Orthorhombic Ag3Zn2Al from first principles

This crystal was built from Au3Zn2Al (Cmmm) by replacing Au by Ag.

Structure relaxed by r2SCAN in our DFT code. Also run on that structure: RPA@r2SCAN (VASP). Relaxed separately: the hybrid HSE06 (our DFT code) and PBEsol (our DFT code).

Computing times, on virtual CPUs of a shared AMD EPYC server
Method | k-points | One run
r2SCAN (our DFT code) | 9×9×12 | 71 s on 1 CPU
PBEsol (our DFT code) | 9×9×12 | 51 s on 1 CPU
r2SCAN+D3(BJ)-ATM+SOC (our DFT code) | 9×9×12 | 86 s on 2 CPUs
HSE06 (our DFT code) | 7×7×10 | 48 s on 6 CPUs
HSE03 (our DFT code) | 7×7×10 | 40 s on 6 CPUs
RPA@r2SCAN (VASP) | n/a | not given
One run is the wall time to compute the 6-atom cell from scratch, at fixed geometry with those k-points, plus any analysis of its bands, orbitals and charges, which differs between methods. The RPA's time for a cell covers about twenty starts of its program, on the primitive cell and several k-meshes, which count as one run.

The RPA's numerical error is about 5 meV per atom in a crystal with a clear gap and 15 in one without, or at times three times that, so it doesn't resolve smaller differences. HSE06 tends to make a metal's bands too wide and its moments too large, so a GGA is often nearer to measurement. The density of states is a broadened average over interpolated bands, and can be 20% or more from the value at the Fermi level itself.

The crystal is orthorhombic (Cmmm). Its primitive cell in POSCAR format:
Ag3Zn2Al
1.0
2.2405 -6.72 0
2.2405 6.72 0
0 0 3.1184
Al Zn Ag
1 2 3
Direct
0.5 0.5 0.5
0.8327 0.1673 0.5
0.1673 0.8327 0.5
0 0 0
0.667 0.333 0
0.333 0.667 0

Formation energy (eV/atom): r2SCAN gives −0.030, HSE06 gives −0.064, PBEsol gives −0.078, RPA@r2SCAN gives −0.056
Volume per atom (Å³): r2SCAN gives 15.65, HSE06 gives 16.06, PBEsol gives 15.35
Bulk modulus (GPa): HSE06 gives 97
Density of states at E_F (states/eV per atom): r2SCAN gives 0.20, HSE06 gives 0.17, PBEsol gives 0.21
Highest phonon at Γ (cm⁻¹): r2SCAN gives 243, HSE06 gives 231, PBEsol gives 246

It has no band gap in r2SCAN. It has none in HSE06 or HSE03 either. The machine-learned potential PET-OMAD-S has no result, as it relaxes the crystal to another structure.

At 0 K, r2SCAN finds no imaginary vibration at the zone centre, though PBEsol finds a vibration that is very soft or unstable.